Computed properties of Ba4SeS7 (P1)

This crystal was derived from BaSe2 (C2/c) by replacing 87.5% of the Se by S in an ordered pattern.

Method
LDA: plane-wave DFT (our DFT code), gave the structure
PBE0: hybrid DFT (VASP), at the LDA geometry
MACE-MPA-0+D3(BJ): machine-learned potential, relaxed for itself

Computing times, on virtual CPUs of a shared Intel Xeon (Granite Rapids) server
Method | k-points | One run
LDA (our DFT code) | 6×3×3 | 59 s on 1 CPU
r2SCAN (our DFT code) | 6×3×3 | 1.8 min on 1 CPU
PBE0 (VASP) | 3×2×2 | not given
MACE-MPA-0+D3(BJ) | n/a | under 1 s on 1 CPU
One run is the wall time to compute the 12-atom cell from scratch, at fixed geometry with those k-points, plus any analysis of its bands, orbitals and charges, which differs between methods.

The PBE0 k-mesh misses a band edge, which was reached by a step of 0.41 eV along the LDA bands. The formation energy's elemental references include the S8 molecule.

Structure
The crystal is triclinic (P1). Its primitive cell in extended XYZ format, in Å:
12
Lattice="-0.0271 4.6577 0.0161 -4.0984 0.05 7.9243 9.049 -0.0523 -0.0599" pbc="T T T"
Se 1.172 4.067 3.715
S 5.633 1.624 3.763
S 5.847 3.982 0.14
S 1.355 1.631 0.162
S -0.922 0.667 7.74
S 3.58 3.039 7.722
S 3.803 0.61 4.144
S -0.778 2.991 4.142
Ba 1.432 1.73 5.946
Ba -3.092 4.027 5.961
Ba 3.535 2.899 1.939
Ba 7.978 0.665 1.911

Properties
Property | LDA | PBE0 | MACE-MPA-0+D3(BJ)
Band gap (eV) | 1.18 | 3.09 | n/a
Formation energy (eV/atom) | −1.583 | n/a | −1.544
Volume per atom (Å³) | 27.74 | n/a | 29.85
Bulk modulus (GPa) | 44 | n/a | 38
Harmonic-mean hole mass (m_e) | 1.30 | n/a | n/a
Shear modulus (GPa) | 13 | n/a | 11

In LDA the gap is nearly direct in this ordered cell.

Stability
At 0 K, LDA finds no imaginary vibration at the zone centre. Its LDA energy of mixing from BaSe2 and BaS2 in the C2/c structure is +6 meV/atom.